Relaxed structures from a DFT study of Ga on Mg's site in MgO (Fm-3m)

They can include metastable forms, forms that only their symmetry keeps from distorting, and reference structures, such as a clean host or a free molecule. Many lattices were held, and may come from another functional.

A supercell with the defect (1 Ga, 31 Mg and 32 O atoms, charge +1), relaxed in r2SCAN:
64
Lattice="0 8.3859 0 -8.3859 0 0 0 0 8.3859" pbc="T T T"
O -6.358 0.001 0
Mg -4.193 0 0
O -2.029 0.001 0
Ga 0 0.001 0
O 0 2.029 0
Mg -6.274 2.113 0
O -4.193 2.082 0
Mg -2.112 2.112 0
O -6.305 4.193 0
Mg -4.193 4.193 0
O -2.081 4.193 0
Mg 0 4.193 0
Mg -6.274 6.274 0
O -4.193 6.305 0
Mg -2.112 6.275 0
O 0 6.358 0
O 0 0.001 2.029
Mg -6.274 0.001 2.112
O -4.193 0 2.081
Mg -2.112 0.001 2.112
O -6.296 2.091 2.091
Mg -4.193 2.101 2.101
O -2.091 2.091 2.091
Mg 0 2.113 2.112
Mg -6.285 4.194 2.101
O -4.193 4.193 2.091
Mg -2.101 4.194 2.101
O -0.001 4.193 2.081
O -6.296 6.296 2.091
Mg -4.193 6.286 2.101
O -2.091 6.296 2.091
Mg -0.001 6.274 2.112
O -6.305 0.001 4.193
Mg -4.193 0 4.193
O -2.081 0.001 4.193
Mg 0 0 4.193
Mg -6.285 2.101 4.193
O -4.193 2.091 4.193
Mg -2.101 2.101 4.193
O 0 2.082 4.193
O -6.296 4.193 4.193
Mg -4.193 4.193 4.193
O -2.091 4.193 4.193
Mg -0.001 4.193 4.193
Mg -6.285 6.285 4.193
O -4.193 6.296 4.193
Mg -2.101 6.285 4.193
O 0 6.305 4.193
Mg -6.274 0 6.274
O -4.193 0 6.305
Mg -2.112 0 6.274
O -6.296 2.091 6.295
Mg -4.193 2.101 6.285
O -2.091 2.091 6.295
Mg 0 2.112 6.274
Mg -6.285 4.193 6.285
O -4.193 4.193 6.295
Mg -2.101 4.193 6.285
O -0.001 4.193 6.305
O -6.296 6.296 6.295
Mg -4.193 6.285 6.285
O -2.091 6.296 6.295
Mg -0.001 6.274 6.274
O 0 0 6.357

A supercell with the defect (1 Ga, 107 Mg and 108 O atoms, charge +1), relaxed in r2SCAN:
216
Lattice="0 12.5789 0 -12.5789 0 0 0 0 12.5789" pbc="T T T"
O -10.552 0 0
Mg -8.363 0 0
O -6.29 0 0
Mg -4.216 0 0
O -2.027 0 0
Ga 0 0 -0.001
O 0 2.027 0
Mg -10.465 2.114 0
O -8.394 2.086 0
Mg -6.289 2.1 0
O -4.185 2.086 0
Mg -2.114 2.114 0
O -10.493 4.185 0
Mg -8.383 4.196 0
O -6.29 4.19 0
Mg -4.196 4.196 0
O -2.086 4.185 0
Mg 0 4.216 0
Mg -10.479 6.29 0
O -8.389 6.29 0
Mg -6.289 6.29 0
O -4.19 6.29 0
Mg -2.1 6.29 0
O 0 6.29 0
O -10.493 8.394 0
Mg -8.383 8.383 0
O -6.29 8.389 0
Mg -4.196 8.383 0
O -2.086 8.394 0
Mg 0 8.363 0
Mg -10.465 10.465 0
O -8.394 10.493 0
Mg -6.289 10.479 0
O -4.185 10.493 0
Mg -2.114 10.465 0
O 0 10.552 0
O 0 0 2.027
Mg -10.465 0 2.114
O -8.394 0 2.086
Mg -6.29 0 2.1
O -4.185 0 2.086
Mg -2.114 0 2.114
O -10.489 2.09 2.09
Mg -8.383 2.1 2.1
O -6.29 2.094 2.094
Mg -4.196 2.1 2.1
O -2.09 2.09 2.09
Mg 0 2.114 2.114
Mg -10.479 4.196 2.1
O -8.389 4.191 2.094
Mg -6.29 4.194 2.098
O -4.191 4.191 2.094
Mg -2.1 4.196 2.1
O 0 4.185 2.086
O -10.485 6.29 2.094
Mg -8.385 6.29 2.098
O -6.29 6.29 2.095
Mg -4.194 6.29 2.098
O -2.094 6.29 2.094
Mg 0 6.29 2.1
Mg -10.479 8.383 2.1
O -8.389 8.389 2.093
Mg -6.29 8.385 2.098
O -4.191 8.389 2.094
Mg -2.1 8.383 2.1
O 0 8.394 2.086
O -10.489 10.489 2.09
Mg -8.383 10.479 2.1
O -6.29 10.485 2.094
Mg -4.196 10.479 2.1
O -2.09 10.489 2.09
Mg 0 10.465 2.114
O -10.493 0 4.185
Mg -8.383 0 4.196
O -6.29 0 4.19
Mg -4.196 0 4.196
O -2.086 0 4.185
Mg 0 0 4.216
Mg -10.479 2.1 4.196
O -8.389 2.094 4.19
Mg -6.29 2.098 4.194
O -4.191 2.094 4.191
Mg -2.1 2.1 4.196
O 0 2.086 4.185
O -10.486 4.191 4.19
Mg -8.385 4.194 4.194
O -6.29 4.192 4.192
Mg -4.194 4.194 4.194
O -2.094 4.191 4.191
Mg 0 4.196 4.196
Mg -10.481 6.29 4.194
O -8.388 6.29 4.192
Mg -6.29 6.29 4.194
O -4.192 6.29 4.192
Mg -2.098 6.29 4.194
O 0 6.29 4.19
O -10.486 8.389 4.19
Mg -8.385 8.385 4.194
O -6.29 8.388 4.192
Mg -4.194 8.385 4.194
O -2.094 8.389 4.19
Mg 0 8.383 4.196
Mg -10.479 10.479 4.196
O -8.389 10.486 4.19
Mg -6.29 10.481 4.194
O -4.191 10.486 4.19
Mg -2.1 10.479 4.196
O 0 10.493 4.185
Mg -10.479 0 6.289
O -8.39 0 6.289
Mg -6.29 0 6.289
O -4.19 0 6.289
Mg -2.1 0 6.289
O 0 0 6.289
O -10.485 2.094 6.289
Mg -8.385 2.098 6.289
O -6.29 2.095 6.289
Mg -4.194 2.098 6.29
O -2.094 2.094 6.289
Mg 0 2.1 6.29
Mg -10.481 4.194 6.29
O -8.388 4.192 6.289
Mg -6.29 4.194 6.289
O -4.192 4.192 6.289
Mg -2.098 4.194 6.29
O 0 4.19 6.289
O -10.484 6.29 6.289
Mg -8.385 6.29 6.289
O -6.29 6.29 6.289
Mg -4.194 6.29 6.289
O -2.095 6.29 6.289
Mg 0 6.29 6.289
Mg -10.481 8.385 6.289
O -8.388 8.387 6.289
Mg -6.29 8.385 6.289
O -4.192 8.387 6.289
Mg -2.098 8.385 6.289
O 0 8.389 6.289
O -10.485 10.485 6.289
Mg -8.385 10.481 6.289
O -6.29 10.484 6.289
Mg -4.194 10.481 6.289
O -2.094 10.485 6.289
Mg 0 10.479 6.289
O -10.493 0 8.394
Mg -8.383 0 8.383
O -6.29 0 8.389
Mg -4.196 0 8.383
O -2.086 0 8.394
Mg 0 0 8.363
Mg -10.479 2.1 8.383
O -8.389 2.094 8.388
Mg -6.29 2.098 8.385
O -4.191 2.094 8.388
Mg -2.1 2.1 8.383
O 0 2.086 8.394
O -10.486 4.191 8.388
Mg -8.385 4.194 8.385
O -6.29 4.192 8.387
Mg -4.194 4.194 8.385
O -2.094 4.191 8.388
Mg 0 4.196 8.383
Mg -10.481 6.29 8.385
O -8.387 6.29 8.387
Mg -6.29 6.29 8.385
O -4.192 6.29 8.387
Mg -2.098 6.29 8.385
O 0 6.29 8.389
O -10.486 8.389 8.388
Mg -8.385 8.385 8.385
O -6.29 8.387 8.387
Mg -4.194 8.385 8.385
O -2.094 8.389 8.388
Mg 0 8.383 8.383
Mg -10.479 10.479 8.383
O -8.389 10.485 8.388
Mg -6.29 10.481 8.385
O -4.191 10.485 8.388
Mg -2.1 10.479 8.383
O 0 10.493 8.394
Mg -10.465 0 10.465
O -8.394 0 10.493
Mg -6.289 0 10.479
O -4.185 0 10.493
Mg -2.114 0 10.465
O -10.489 2.09 10.489
Mg -8.383 2.1 10.479
O -6.29 2.094 10.485
Mg -4.196 2.1 10.479
O -2.09 2.09 10.489
Mg 0 2.114 10.465
Mg -10.479 4.196 10.479
O -8.389 4.191 10.485
Mg -6.289 4.194 10.481
O -4.191 4.191 10.485
Mg -2.1 4.196 10.479
O 0 4.185 10.493
O -10.485 6.29 10.485
Mg -8.385 6.29 10.481
O -6.29 6.29 10.484
Mg -4.194 6.29 10.481
O -2.094 6.29 10.485
Mg 0 6.289 10.479
Mg -10.479 8.383 10.479
O -8.389 8.389 10.485
Mg -6.29 8.385 10.481
O -4.191 8.389 10.485
Mg -2.1 8.383 10.479
O 0 8.394 10.493
O -10.489 10.489 10.489
Mg -8.383 10.479 10.479
O -6.29 10.485 10.485
Mg -4.196 10.479 10.479
O -2.09 10.489 10.489
Mg 0 10.465 10.465
O 0 0 10.552

A supercell with the defect (1 Ga, 31 Mg and 32 O atoms, charge +1), relaxed in HSE06 with r2SCAN's correction to the forces for the k-mesh:
64
Lattice="0 8.3936 0 -8.3936 0 0 0 0 8.3936" pbc="T T T"
O -6.368 0 0
Mg -4.197 0.001 0
O -2.026 0.001 0
Ga 0 0.001 0.001
O 0 2.026 0
Mg -6.281 2.114 0
O -4.197 2.083 0
Mg -2.114 2.114 0
O -6.312 4.197 0
Mg -4.197 4.197 0
O -2.083 4.197 0
Mg 0 4.197 0
Mg -6.281 6.281 0
O -4.197 6.312 0
Mg -2.114 6.281 0
O 0 6.369 0
O 0 0.001 2.026
Mg -6.281 0 2.113
O -4.197 0 2.082
Mg -2.114 0.001 2.113
O -6.301 2.093 2.093
Mg -4.197 2.103 2.103
O -2.093 2.093 2.093
Mg 0 2.114 2.113
Mg -6.291 4.197 2.103
O -4.197 4.197 2.092
Mg -2.103 4.197 2.103
O 0 4.197 2.082
O -6.301 6.301 2.093
Mg -4.197 6.291 2.103
O -2.093 6.301 2.093
Mg 0 6.281 2.113
O -6.312 0 4.197
Mg -4.197 0 4.197
O -2.083 0 4.197
Mg 0 0.001 4.197
Mg -6.291 2.103 4.197
O -4.197 2.093 4.197
Mg -2.103 2.103 4.197
O 0 2.083 4.197
O -6.302 4.197 4.197
Mg -4.197 4.197 4.197
O -2.093 4.197 4.197
Mg -0.001 4.197 4.197
Mg -6.291 6.291 4.197
O -4.197 6.302 4.197
Mg -2.103 6.291 4.197
O 0 6.312 4.197
Mg -6.281 0 6.28
O -4.197 0 6.311
Mg -2.114 0 6.28
O -6.301 2.093 6.301
Mg -4.197 2.103 6.291
O -2.093 2.093 6.301
Mg -0.001 2.114 6.28
Mg -6.291 4.197 6.291
O -4.197 4.197 6.301
Mg -2.103 4.197 6.291
O -0.001 4.197 6.311
O -6.301 6.301 6.301
Mg -4.197 6.291 6.291
O -2.093 6.301 6.301
Mg 0 6.281 6.28
O 0 0 6.368

A supercell with the defect (1 Ga, 31 Mg and 32 O atoms, charge +1), relaxed in PBEsol with r2SCAN's correction to the forces for the k-mesh:
64
Lattice="0 8.4158 0 -8.4158 0 0 0 0 8.4158" pbc="T T T"
O -6.382 0.001 0
Mg -4.208 0.001 0
O -2.034 0 0
Ga 0 0.001 0.001
O 0 2.034 0
Mg -6.298 2.119 0
O -4.208 2.088 0
Mg -2.119 2.119 0
O -6.328 4.208 0
Mg -4.208 4.208 0
O -2.088 4.208 0
Mg 0 4.208 0
Mg -6.298 6.298 0
O -4.208 6.328 0
Mg -2.119 6.298 0
O 0 6.382 0
O 0 0 2.034
Mg -6.298 0 2.118
O -4.208 0 2.088
Mg -2.119 0 2.118
O -6.318 2.099 2.098
Mg -4.208 2.109 2.108
O -2.099 2.099 2.098
Mg 0 2.119 2.118
Mg -6.308 4.208 2.108
O -4.208 4.208 2.098
Mg -2.109 4.208 2.108
O -0.001 4.208 2.088
O -6.318 6.318 2.098
Mg -4.208 6.308 2.108
O -2.099 6.318 2.098
Mg -0.001 6.298 2.118
O -6.328 0.001 4.208
Mg -4.208 0 4.208
O -2.088 0 4.208
Mg 0 0 4.208
Mg -6.308 2.109 4.208
O -4.208 2.099 4.208
Mg -2.109 2.109 4.208
O 0 2.088 4.208
O -6.318 4.208 4.208
Mg -4.208 4.208 4.208
O -2.099 4.208 4.208
Mg -0.001 4.208 4.208
Mg -6.308 6.308 4.208
O -4.208 6.318 4.208
Mg -2.109 6.308 4.208
O -0.001 6.329 4.208
Mg -6.298 0.001 6.297
O -4.208 0.001 6.328
Mg -2.119 0 6.298
O -6.318 2.099 6.317
Mg -4.208 2.109 6.307
O -2.099 2.099 6.317
Mg 0 2.119 6.297
Mg -6.308 4.208 6.307
O -4.208 4.208 6.318
Mg -2.109 4.208 6.307
O 0 4.208 6.328
O -6.318 6.318 6.317
Mg -4.208 6.308 6.307
O -2.099 6.318 6.317
Mg 0 6.298 6.297
O 0 0.001 6.382
